Relaxed structures: Pd7Ni5

Films of Pd7Ni5 with (100) faces were cut to different thicknesses. Each has the bulk's composition, and bare surfaces. The in-plane lattice was held at the bulk's, and all atoms relaxed.

Pd7Ni5 (C2/m), spin-polarized, relaxed in PBEsol:
{"group": "C2/m", "cell": {"a": 13.516, "b": 2.677, "c": 10.685, "beta": 126.29}, "sites": [["Ni", "2a", 0, 0, 0], ["Ni", "4i", 0.0038, 0, 0.2649], ["Ni", "4i", 0.1697, 0.5, 0.4998], ["Pd", "2c", 0, 0, 0.5], ["Pd", "4i", 0.1521, 0.5, 0.9863], ["Pd", "4i", 0.1565, 0.5, 0.2519], ["Pd", "4i", 0.1709, 0.5, 0.7518]]}

The (100) surface of Pd7Ni5 (C2/m), 5.4 Å film, spin-polarized, relaxed in r2SCAN:
12
Lattice="10.7641 0 0 0 2.7154 0 0 0 16.7154" pbc="T T F"
Pd 10.726 0 6.442
Pd 2.708 0 6.621
Pd 5.451 0 6.634
Ni 7.949 0 6.808
Ni 1.31 1.358 8.288
Ni 4.029 1.358 8.358
Ni 6.749 1.358 8.427
Pd 9.411 1.358 8.358
Ni 0.11 0 9.908
Pd 2.607 0 10.082
Pd 5.351 0 10.095
Pd 8.097 0 10.274

The (100) surface of Pd7Ni5 (C2/m), 5.4 Å film, spin-polarized, relaxed in PBEsol:
12
Lattice="10.6846 0 0 0 2.6773 0 0 0 16.7154" pbc="T T F"
Pd 10.679 0 6.476
Pd 2.691 0 6.629
Pd 5.406 0 6.688
Ni 7.922 0 6.782
Ni 1.288 1.339 8.304
Ni 4 1.339 8.358
Ni 6.711 1.339 8.412
Pd 9.342 1.339 8.358
Ni 0.077 0 9.933
Pd 2.593 0 10.028
Pd 5.308 0 10.087
Pd 8.005 0 10.239

The (100) surface of Pd7Ni5 (C2/m), 10.9 Å film, spin-polarized, relaxed in r2SCAN:
24
Lattice="10.7641 0 0 0 2.7154 0 0 0 22.1504" pbc="T T F"
Pd 0.074 0 6.416
Pd 2.754 0 6.604
Pd 5.466 0 6.585
Ni 7.995 0 6.749
Ni 1.26 1.358 8.299
Ni 4.037 1.358 8.307
Ni 6.769 1.358 8.346
Pd 9.465 1.358 8.278
Pd 2.544 0 10.04
Pd 5.366 0 10.03
Ni 0.001 0 10.188
Pd 8.116 0 10.178
Ni 1.323 1.358 11.963
Pd 3.972 1.358 11.972
Pd 6.722 1.358 12.121
Pd 9.544 1.358 12.11
Ni 5.318 0 13.804
Ni 8.051 0 13.843
Ni 0.064 0 13.851
Pd 2.623 0 13.872
Ni 4.093 1.358 15.402
Pd 9.334 1.358 15.546
Pd 6.622 1.358 15.566
Pd 1.25 1.358 15.734

The (100) surface of Pd7Ni5 (C2/m), 10.9 Å film, spin-polarized, relaxed in PBEsol:
24
Lattice="10.6846 0 0 0 2.6773 0 0 0 22.1504" pbc="T T F"
Pd 0.014 0 6.444
Pd 2.672 0 6.639
Pd 5.399 0 6.685
Ni 7.971 0 6.756
Ni 1.255 1.339 8.332
Ni 3.966 1.339 8.346
Ni 6.757 1.339 8.349
Pd 9.406 1.339 8.342
Pd 5.338 0 10.03
Pd 2.55 0 10.07
Ni 0.037 0 10.183
Pd 8.034 0 10.189
Ni 1.277 1.339 11.968
Pd 3.965 1.339 11.962
Pd 6.661 1.339 12.12
Pd 9.448 1.339 12.08
Ni 0.059 0 13.819
Pd 2.593 0 13.809
Ni 5.242 0 13.802
Ni 8.032 0 13.805
Ni 4.028 1.339 15.394
Pd 6.6 1.339 15.465
Pd 9.326 1.339 15.511
Pd 1.3 1.339 15.707

The (100) surface of Pd7Ni5 (C2/m), 16.3 Å film, spin-polarized, relaxed in r2SCAN:
36
Lattice="10.7641 0 0 0 2.7154 0 0 0 27.5854" pbc="T T F"
Pd 0.059 0 6.384
Pd 2.794 0 6.554
Pd 5.577 0 6.616
Ni 8.114 0 6.643
Ni 1.282 1.358 8.23
Ni 4.057 1.358 8.261
Ni 6.846 1.358 8.333
Pd 9.494 1.358 8.298
Pd 2.563 0 9.987
Pd 5.384 0 9.993
Ni 0.028 0 10.168
Pd 8.117 0 10.166
Ni 1.355 1.358 11.914
Pd 4.009 1.358 11.928
Pd 6.717 1.358 12.114
Pd 9.549 1.358 12.095
Ni 0.121 0 13.775
Pd 2.677 0 13.793
Ni 5.232 0 13.811
Ni 8.059 0 13.793
Pd 6.568 1.358 15.491
Pd 9.4 1.358 15.471
Pd 1.344 1.358 15.657
Ni 3.998 1.358 15.671
Ni 5.325 0 17.417
Pd 8 0 17.419
Pd 2.79 0 17.598
Pd 10.733 0 17.593
Ni 1.296 1.358 19.324
Pd 6.623 1.358 19.288
Ni 9.271 1.358 19.252
Ni 4.071 1.358 19.356
Ni 8.004 0 20.942
Pd 2.559 0 21.032
Pd 10.54 0 20.97
Pd 5.294 0 21.202

The (100) surface of Pd7Ni5 (C2/m), 16.3 Å film, spin-polarized, relaxed in PBEsol:
36
Lattice="10.6846 0 0 0 2.6773 0 0 0 27.5854" pbc="T T F"
Pd 0.007 0 6.441
Pd 2.67 0 6.623
Pd 5.407 0 6.67
Ni 7.984 0 6.748
Ni 1.257 1.339 8.323
Ni 3.968 1.339 8.324
Ni 6.765 1.339 8.334
Pd 9.409 1.339 8.351
Pd 5.342 0 10.007
Pd 2.557 0 10.054
Ni 0.043 0 10.189
Pd 8.026 0 10.191
Pd 3.98 1.339 11.937
Ni 1.298 1.339 11.954
Pd 6.641 1.339 12.123
Pd 9.439 1.339 12.077
Ni 0.104 0 13.754
Pd 2.657 0 13.793
Ni 5.21 0 13.831
Ni 7.999 0 13.793
Pd 6.559 1.339 15.509
Pd 9.357 1.339 15.463
Pd 1.334 1.339 15.649
Ni 4.015 1.339 15.631
Ni 5.27 0 17.397
Pd 7.972 0 17.395
Pd 2.756 0 17.532
Pd 10.656 0 17.579
Pd 6.589 1.339 19.234
Ni 1.345 1.339 19.262
Ni 4.056 1.339 19.262
Ni 9.233 1.339 19.251
Ni 8.014 0 20.838
Pd 10.591 0 20.916
Pd 2.644 0 20.963
Pd 5.307 0 21.144
